Relaxed structures: Hf2ZrS2Se4

Hydrostatic pressure was applied to Hf2ZrS2Se4. The atoms and the lattice relaxed at each pressure.

Hf2ZrS2Se4 (Cm), at 2 GPa, relaxed in r2SCAN+D3(BJ) (VASP):
{"group": "Cm", "cell": {"a": 13.395, "b": 3.685, "c": 8.672, "beta": 104.23}, "sites": [["Hf", "2a", 0.1684, 0.5, 0.3291], ["Hf", "2a", 0.3352, 0, 0.6677], ["S", "2a", 0.0254, 0.5, 0.8028], ["S", "2a", 0.1942, 0, 0.1427], ["Se", "2a", 0.1353, 0, 0.5317], ["Se", "2a", 0.3005, 0.5, 0.8663], ["Se", "2a", 0.3675, 0.5, 0.4663], ["Se", "2a", 0.4684, 0, 0.1983], ["Zr", "2a", 0.005, 0, 0.9951]]}

Hf2ZrS2Se4 (Cm), at 2 GPa, relaxed in PBE+D3(BJ) (VASP):
{"group": "Cm", "cell": {"a": 13.225, "b": 3.652, "c": 8.566, "beta": 104.01}, "sites": [["Hf", "2a", 0.1684, 0.5, 0.3289], ["Hf", "2a", 0.3353, 0, 0.6681], ["S", "2a", 0.0281, 0.5, 0.8001], ["S", "2a", 0.1968, 0, 0.1398], ["Se", "2a", 0.1322, 0, 0.5348], ["Se", "2a", 0.2979, 0.5, 0.8702], ["Se", "2a", 0.3705, 0.5, 0.4633], ["Se", "2a", 0.4654, 0, 0.2002], ["Zr", "2a", 0.0054, 0, 0.9946]]}

Hf2ZrS2Se4 (Cm), at 4 GPa, relaxed in r2SCAN+D3(BJ) (VASP):
{"group": "Cm", "cell": {"a": 13.156, "b": 3.656, "c": 8.55, "beta": 103.55}, "sites": [["Hf", "2a", 0.1684, 0.5, 0.3291], ["Hf", "2a", 0.335, 0, 0.6681], ["S", "2a", 0.0275, 0.5, 0.8002], ["S", "2a", 0.1965, 0, 0.1408], ["Se", "2a", 0.1331, 0, 0.5338], ["Se", "2a", 0.2984, 0.5, 0.869], ["Se", "2a", 0.3693, 0.5, 0.4647], ["Se", "2a", 0.4664, 0, 0.1997], ["Zr", "2a", 0.0053, 0, 0.9946]]}

Hf2ZrS2Se4 (Cm), at 4 GPa, relaxed in PBE+D3(BJ) (VASP):
{"group": "Cm", "cell": {"a": 13.015, "b": 3.619, "c": 8.453, "beta": 103.54}, "sites": [["Hf", "2a", 0.1684, 0.5, 0.3289], ["Hf", "2a", 0.3351, 0, 0.6684], ["S", "2a", 0.0301, 0.5, 0.7976], ["S", "2a", 0.199, 0, 0.1379], ["Se", "2a", 0.1302, 0, 0.5368], ["Se", "2a", 0.296, 0.5, 0.8727], ["Se", "2a", 0.3722, 0.5, 0.4618], ["Se", "2a", 0.4635, 0, 0.2016], ["Zr", "2a", 0.0056, 0, 0.9942]]}

Hf2ZrS2Se4 (Cm), at 8 GPa, relaxed in r2SCAN+D3(BJ) (VASP):
{"group": "Cm", "cell": {"a": 12.845, "b": 3.603, "c": 8.378, "beta": 102.91}, "sites": [["Hf", "2a", 0.1683, 0.5, 0.3292], ["Hf", "2a", 0.3347, 0, 0.6686], ["S", "2a", 0.0304, 0.5, 0.7965], ["S", "2a", 0.1996, 0, 0.138], ["Se", "2a", 0.1302, 0, 0.5366], ["Se", "2a", 0.2957, 0.5, 0.8727], ["Se", "2a", 0.3718, 0.5, 0.4625], ["Se", "2a", 0.4637, 0, 0.2017], ["Zr", "2a", 0.0056, 0, 0.9941]]}

Hf2ZrS2Se4 (Cm), at 8 GPa, relaxed in PBE+D3(BJ) (VASP):
{"group": "Cm", "cell": {"a": 12.733, "b": 3.561, "c": 8.289, "beta": 103.17}, "sites": [["Hf", "2a", 0.1683, 0.5, 0.3289], ["Hf", "2a", 0.3348, 0, 0.669], ["S", "2a", 0.033, 0.5, 0.7941], ["S", "2a", 0.2021, 0, 0.1351], ["Se", "2a", 0.1274, 0, 0.5395], ["Se", "2a", 0.2932, 0.5, 0.8761], ["Se", "2a", 0.3746, 0.5, 0.4597], ["Se", "2a", 0.4608, 0, 0.2037], ["Zr", "2a", 0.0057, 0, 0.9939]]}
